BaSr2Cr2O7 (I4/mmm)

The starting structure is that of Sr3Ti2O7 (I4/mmm), with Ti replaced by Cr, and the Sr on one of its sites replaced by Ba.

Method
VASP relaxed the atoms and the lattice in PBE+U, with PBE PAW potentials (O, Cr_pv, Sr_sv, Ba_sv_GW), a 520 eV cutoff, Gaussian smearing of 0.05 eV, U = 3.7 eV on Cr d and 6×6×6 k-points along the computed cell's own vectors. r2SCAN was run once at that geometry, with no U, from the same starting spins. Its potential for Cr has the 3p shell in the core. The spins are collinear and spin–orbit coupling is left out, so no moment has an orbital part. An atom's moment is the part within a sphere round it, so the atoms' moments needn't add up to the cell's. In a test, such moments on V to Ni lay typically 0.2 to 0.4 μB from measured ordered moments. In a test, a search of spin orders like the one below ended with antiparallel spins for three in four known antiferromagnets, and with parallel ones for seven in eight ferromagnets.

Computing times, on virtual CPUs of a shared Intel Xeon server
Method | k-points | Work | Runs | Total CPU time
PBE+U (VASP) | 6×6×6 | 1 cell of 12 atoms, relaxed | 10 | 19 h
r2SCAN (VASP) | 6×6×6 | 1 cell of 12 atoms, fixed geometry | 1 | 41 min
A total includes any relaxation, mostly from another method's geometry, and further runs for band edges, spin states, other properties or references, whose cells and meshes can differ.

In a metal, r2SCAN tends to overstate moments. The PBE+U formation energy is against the pure elements, each relaxed by the same method but with no U on Cr. It includes the fitted corrections of Wang et al. (2021) that the Materials Project uses: −0.687 eV for each O and −1.999 eV for each Cr. In a test on known compounds, such values lay typically 0.05 eV per atom from measured enthalpies, and over 0.18 in one case of ten. It doesn't show whether the crystal is stable against other compounds.

Results
Property | Method and value
Net spin moment of the 12-atom cell | PBE+U gives 4.00 μB, r2SCAN gives 4.00 μB
Formation energy | PBE+U gives −2.659 eV/atom
Volume | PBE+U gives 13.12 Å³ per atom

In PBE+U the state given has parallel spins, and no gap or one of under 0.1 eV. Its spins started with sizes of 4 μB on Cr. The crystal was first relaxed from a start with parallel spins, and two other patterns of signs were then tried at that geometry. The first state is the one given. The nearest other had antiparallel spins that cancel, and lay 2 meV per atom of Cr above it. So small a difference leaves the true order open. The relaxation kept the symmetry of the atoms and their starting spins. Any distortions of under 0.02 Å were then averaged out.

Structure
The crystal is tetragonal (I4/mmm). Its 12-atom cell in extended XYZ format, in Å:
12
Lattice="0 -3.8801 0 -3.8801 0 0 1.9401 -1.9401 -10.4553" pbc="T T T"
O 0 -1.94 -2.084
O 0 -3.88 -4.066
O 0 0 0
O 0 -1.94 -8.371
O -1.94 -3.88 -8.371
O -1.94 -3.88 -2.084
O -1.94 -1.94 -6.39
Cr -1.94 -1.94 -8.362
Cr 0 -3.88 -2.093
Sr -1.94 -1.94 -3.899
Sr 0 -3.88 -6.556
Ba -1.94 -1.94 0

Spin moments in μB, in the same order of atoms:
PBE+U: −0.09 −0.03 −0.13 −0.09 −0.09 −0.09 −0.03 2.27 2.27 0.00 0.00 −0.02
r2SCAN: −0.06 0.01 −0.03 −0.06 −0.06 −0.06 0.01 2.09 2.09 0.00 0.00 −0.01